Relaxed structures: Y2Rh3PdIn2

One point defect at a time was put into Y2Rh3PdIn2: Pd-on-Y antisite (next to 6 In, 1 Pd and 7 Rh); Pd-on-Rh antisite (next to 3 In, 1 Pd, 3 Rh and 4 Y); Y-on-In antisite (next to 6 Rh). The perfect cell has 32 atoms. Its lattice was held, and the atoms relaxed.

Y2Rh3PdIn2 (P3m1), relaxed in r2SCAN+SOC:
{"group": "P3m1", "cell": {"a": 4.513, "c": 8.86}, "sites": [["In", "1b", "1/3", "2/3", 0.2426], ["In", "1b", "1/3", "2/3", 0.7364], ["Pd", "1c", "2/3", "1/3", 0.83], ["Rh", "1a", 0, 0, 0.3321], ["Rh", "1a", 0, 0, 0.6592], ["Rh", "1c", "2/3", "1/3", 0.1595], ["Y", "1a", 0, 0, 0.9996], ["Y", "1c", "2/3", "1/3", 0.4889]]}

A neutral Pd-on-Y antisite (next to 6 In, 1 Pd and 7 Rh) in Y2Rh3PdIn2 (P3m1), 32-atom cell, relaxed in r2SCAN:
{"group": "P3m1", "cell": {"a": 9.026, "c": 8.86}, "sites": [["In", "1a", 0, 0, 0.2483], ["In", "1a", 0, 0, 0.7294], ["In", "3d", 0.0007, 0.5004, 0.2447], ["In", "3d", 0.5012, 0.0024, 0.732], ["Pd", "1c", "2/3", "1/3", 0.4938], ["Pd", "1c", "2/3", "1/3", 0.8238], ["Pd", "3d", 0.1658, 0.3315, 0.8289], ["Rh", "1b", "1/3", "2/3", 0.326], ["Rh", "1b", "1/3", "2/3", 0.663], ["Rh", "1c", "2/3", "1/3", 0.1775], ["Rh", "3d", 0.1653, 0.3305, 0.1596], ["Rh", "3d", 0.3386, 0.1693, 0.6504], ["Rh", "3d", 0.3425, 0.1712, 0.3394], ["Y", "1b", "1/3", "2/3", 0.998], ["Y", "3d", 0.168, 0.336, 0.4887], ["Y", "3d", 0.3356, 0.1678, 0.0008]]}

A neutral Pd-on-Y antisite (next to 6 In, 1 Pd and 7 Rh) in Y2Rh3PdIn2 (P3m1), 32-atom cell, relaxed in PBEsol:
{"group": "P3m1", "cell": {"a": 8.989, "c": 8.721}, "sites": [["In", "1a", 0, 0, 0.2478], ["In", "1a", 0, 0, 0.7312], ["In", "3d", 0.0009, 0.5004, 0.2459], ["In", "3d", 0.5009, 0.0018, 0.7313], ["Pd", "1c", "2/3", "1/3", 0.4945], ["Pd", "1c", "2/3", "1/3", 0.8233], ["Pd", "3d", 0.166, 0.332, 0.829], ["Rh", "1b", "1/3", "2/3", 0.328], ["Rh", "1b", "1/3", "2/3", 0.661], ["Rh", "1c", "2/3", "1/3", 0.1769], ["Rh", "3d", 0.1655, 0.331, 0.1592], ["Rh", "3d", 0.3386, 0.1693, 0.6517], ["Rh", "3d", 0.3426, 0.1713, 0.3384], ["Y", "1b", "1/3", "2/3", 0.9978], ["Y", "3d", 0.1669, 0.3338, 0.4888], ["Y", "3d", 0.3362, 0.1681, 0.9999]]}

A neutral Pd-on-Y antisite (next to 6 In, 1 Pd and 7 Rh) in Y2Rh3PdIn2 (P3m1), 32-atom cell, relaxed in r2SCAN+SOC:
{"group": "P3m1", "cell": {"a": 9.026, "c": 8.86}, "sites": [["In", "1a", 0, 0, 0.2485], ["In", "1a", 0, 0, 0.7293], ["In", "3d", 0.0007, 0.5003, 0.2446], ["In", "3d", 0.5013, 0.0025, 0.732], ["Pd", "1c", "2/3", "1/3", 0.4939], ["Pd", "1c", "2/3", "1/3", 0.824], ["Pd", "3d", 0.1658, 0.3316, 0.8288], ["Rh", "1b", "1/3", "2/3", 0.3257], ["Rh", "1b", "1/3", "2/3", 0.6634], ["Rh", "1c", "2/3", "1/3", 0.178], ["Rh", "3d", 0.1653, 0.3306, 0.1598], ["Rh", "3d", 0.3387, 0.1693, 0.6503], ["Rh", "3d", 0.3425, 0.1712, 0.3392], ["Y", "1b", "1/3", "2/3", 0.9978], ["Y", "3d", 0.168, 0.3361, 0.4888], ["Y", "3d", 0.3355, 0.1678, 0.0006]]}

A neutral Pd-on-Rh antisite (next to 3 In, 1 Pd, 3 Rh and 4 Y) in Y2Rh3PdIn2 (P3m1), 32-atom cell, relaxed in r2SCAN:
{"group": "P3m1", "cell": {"a": 9.026, "c": 8.86}, "sites": [["In", "1a", 0, 0, 0.2428], ["In", "1a", 0, 0, 0.7344], ["In", "3d", 0.0014, 0.5007, 0.2446], ["In", "3d", 0.5001, 0.0003, 0.7375], ["Pd", "1c", "2/3", "1/3", 0.1544], ["Pd", "1c", "2/3", "1/3", 0.8317], ["Pd", "3d", 0.1667, 0.3333, 0.8297], ["Rh", "1b", "1/3", "2/3", 0.3369], ["Rh", "1b", "1/3", "2/3", 0.6587], ["Rh", "3d", 0.1669, 0.3337, 0.1597], ["Rh", "3d", 0.3337, 0.1669, 0.6577], ["Rh", "3d", 0.3341, 0.1671, 0.331], ["Y", "1b", "1/3", "2/3", 0.0007], ["Y", "1c", "2/3", "1/3", 0.4918], ["Y", "3d", 0.1664, 0.3329, 0.4894], ["Y", "3d", 0.3272, 0.1636, 0.9976]]}

A neutral Pd-on-Rh antisite (next to 3 In, 1 Pd, 3 Rh and 4 Y) in Y2Rh3PdIn2 (P3m1), 32-atom cell, relaxed in PBEsol:
{"group": "P3m1", "cell": {"a": 8.989, "c": 8.721}, "sites": [["In", "1a", 0, 0, 0.2435], ["In", "1a", 0, 0, 0.7343], ["In", "3d", 0.001, 0.5005, 0.2444], ["In", "3d", 0.5002, 0.0003, 0.7383], ["Pd", "1c", "2/3", "1/3", 0.1549], ["Pd", "1c", "2/3", "1/3", 0.8314], ["Pd", "3d", 0.1666, 0.3331, 0.8298], ["Rh", "1b", "1/3", "2/3", 0.3357], ["Rh", "1b", "1/3", "2/3", 0.6587], ["Rh", "3d", 0.1668, 0.3336, 0.1594], ["Rh", "3d", 0.3338, 0.1669, 0.6571], ["Rh", "3d", 0.3339, 0.167, 0.3318], ["Y", "1b", "1/3", "2/3", 0], ["Y", "1c", "2/3", "1/3", 0.4921], ["Y", "3d", 0.1669, 0.3337, 0.4895], ["Y", "3d", 0.3275, 0.1637, 0.9972]]}

A neutral Pd-on-Rh antisite (next to 3 In, 1 Pd, 3 Rh and 4 Y) in Y2Rh3PdIn2 (P3m1), 32-atom cell, relaxed in r2SCAN+SOC:
{"group": "P3m1", "cell": {"a": 9.026, "c": 8.86}, "sites": [["In", "1a", 0, 0, 0.2427], ["In", "1a", 0, 0, 0.7343], ["In", "3d", 0.0013, 0.5007, 0.2446], ["In", "3d", 0.5002, 0.0003, 0.7375], ["Pd", "1c", "2/3", "1/3", 0.1543], ["Pd", "1c", "2/3", "1/3", 0.8316], ["Pd", "3d", 0.1667, 0.3333, 0.8297], ["Rh", "1b", "1/3", "2/3", 0.3368], ["Rh", "1b", "1/3", "2/3", 0.659], ["Rh", "3d", 0.1669, 0.3338, 0.1599], ["Rh", "3d", 0.3337, 0.1668, 0.6579], ["Rh", "3d", 0.3341, 0.167, 0.3309], ["Y", "1b", "1/3", "2/3", 0.0007], ["Y", "1c", "2/3", "1/3", 0.4917], ["Y", "3d", 0.1665, 0.3329, 0.4894], ["Y", "3d", 0.3273, 0.1637, 0.9975]]}

A neutral Y-on-In antisite (next to 6 Rh) in Y2Rh3PdIn2 (P3m1), 32-atom cell, relaxed in r2SCAN:
{"group": "P3m1", "cell": {"a": 9.026, "c": 8.86}, "sites": [["In", "1b", "1/3", "2/3", 0.7285], ["In", "3d", 0.3313, 0.1657, 0.7391], ["In", "3d", 0.3316, 0.1658, 0.2402], ["Pd", "1a", 0, 0, 0.8261], ["Pd", "3d", 0.0019, 0.5009, 0.8329], ["Rh", "1a", 0, 0, 0.1559], ["Rh", "1c", "2/3", "1/3", 0.3252], ["Rh", "1c", "2/3", "1/3", 0.6688], ["Rh", "3d", 0.1648, 0.3297, 0.3411], ["Rh", "3d", 0.1668, 0.3335, 0.6524], ["Rh", "3d", 0.5001, 0.0001, 0.1546], ["Y", "1a", 0, 0, 0.4867], ["Y", "1b", "1/3", "2/3", 0.2538], ["Y", "1c", "2/3", "1/3", 0.0006], ["Y", "3d", 0.1633, 0.3267, 0.9956], ["Y", "3d", 0.5098, 0.0197, 0.4932]]}

A neutral Y-on-In antisite (next to 6 Rh) in Y2Rh3PdIn2 (P3m1), 32-atom cell, relaxed in PBEsol:
{"group": "P3m1", "cell": {"a": 8.989, "c": 8.721}, "sites": [["In", "1b", "1/3", "2/3", 0.7302], ["In", "3d", 0.3319, 0.166, 0.7391], ["In", "3d", 0.332, 0.166, 0.2407], ["Pd", "1a", 0, 0, 0.8271], ["Pd", "3d", 0.0015, 0.5007, 0.8325], ["Rh", "1a", 0, 0, 0.1557], ["Rh", "1c", "2/3", "1/3", 0.3272], ["Rh", "1c", "2/3", "1/3", 0.6659], ["Rh", "3d", 0.0002, 0.5001, 0.1549], ["Rh", "3d", 0.1652, 0.3304, 0.3399], ["Rh", "3d", 0.1667, 0.3333, 0.6537], ["Y", "1a", 0, 0, 0.4869], ["Y", "1b", "1/3", "2/3", 0.2524], ["Y", "1c", "2/3", "1/3", 0.0005], ["Y", "3d", 0.1633, 0.3266, 0.9954], ["Y", "3d", 0.5087, 0.0175, 0.4929]]}

A neutral Y-on-In antisite (next to 6 Rh) in Y2Rh3PdIn2 (P3m1), 32-atom cell, relaxed in r2SCAN+SOC:
{"group": "P3m1", "cell": {"a": 9.026, "c": 8.86}, "sites": [["In", "1b", "1/3", "2/3", 0.7286], ["In", "3d", 0.3313, 0.1656, 0.7391], ["In", "3d", 0.3315, 0.1658, 0.2401], ["Pd", "1a", 0, 0, 0.8262], ["Pd", "3d", 0.0019, 0.5009, 0.8327], ["Rh", "1a", 0, 0, 0.156], ["Rh", "1c", "2/3", "1/3", 0.3249], ["Rh", "1c", "2/3", "1/3", 0.6691], ["Rh", "3d", 0.1648, 0.3296, 0.3411], ["Rh", "3d", 0.1668, 0.3336, 0.6524], ["Rh", "3d", 0.5001, 0.0001, 0.1547], ["Y", "1a", 0, 0, 0.4868], ["Y", "1b", "1/3", "2/3", 0.2542], ["Y", "1c", "2/3", "1/3", 0.0005], ["Y", "3d", 0.1634, 0.3267, 0.9955], ["Y", "3d", 0.5099, 0.0199, 0.4932]]}
